Orthorhombic Co3Cu3Al2 from first principles

This crystal was built from Co3Au3Al2 (Fmm2; itself made from Pt3Al by substitution) by replacing Au by Cu.

We optimised the atoms and lattice with plane-wave PBEsol, keeping the symmetry. We then ran r2SCAN on the result. For comparison we relaxed it with the machine-learned potential MACE-MPA-0.

Computing times, on virtual CPUs of a shared Intel Xeon (Granite Rapids) server
Method | k-points | One run
PBEsol | 8×8×8 | 2.8 min on 2 CPUs
r2SCAN | 8×8×8 | 2.2 min on 4 CPUs
MACE-MPA-0 | n/a | under 1 s on 1 CPU
One run is the wall time to compute the 8-atom cell from scratch, at fixed geometry with those k-points, plus any analysis of its bands, orbitals and charges, which differs between methods.

The density of states is a broadened average over interpolated bands, and can be 20% or more from the value at the Fermi level itself. Bulk Co3Cu3Al2 was computed with parallel spins. At its relaxed geometry under PBEsol, the lower of two antiparallel starts ends within 15 meV per magnetic atom, so the true order is left open.

The crystal is orthorhombic, Fmmm (No. 69), with a = 7.019 Å, b = 7.050 Å, c = 7.297 Å. Its sites are Al 8d (1/4, 0, 1/4); Co 8c (0, 1/4, 1/4), 4b (0, 0, 1/2); Cu 4a (0, 0, 0), 8e (1/4, 1/4, 0).

Property | PBEsol | MACE-MPA-0 | r2SCAN
Formation energy (eV/atom) | −0.177 | −0.168 | n/a
Spin moment per atom (μB) | 0.28 | n/a | 0.44
Volume per atom (Å³) | 11.28 | 11.67 | n/a
Bulk modulus (GPa) | n/a | 152 | n/a
Density of states at E_F (states/eV per atom) | 0.89 | n/a | 0.49

It has no band gap in PBEsol, and the states at the Fermi level are mainly Co d. The force field EAM disagrees on the bulk modulus, giving 85 GPa.

At 0 K, MACE-MPA-0 finds no imaginary vibration in a supercell of 64 atoms.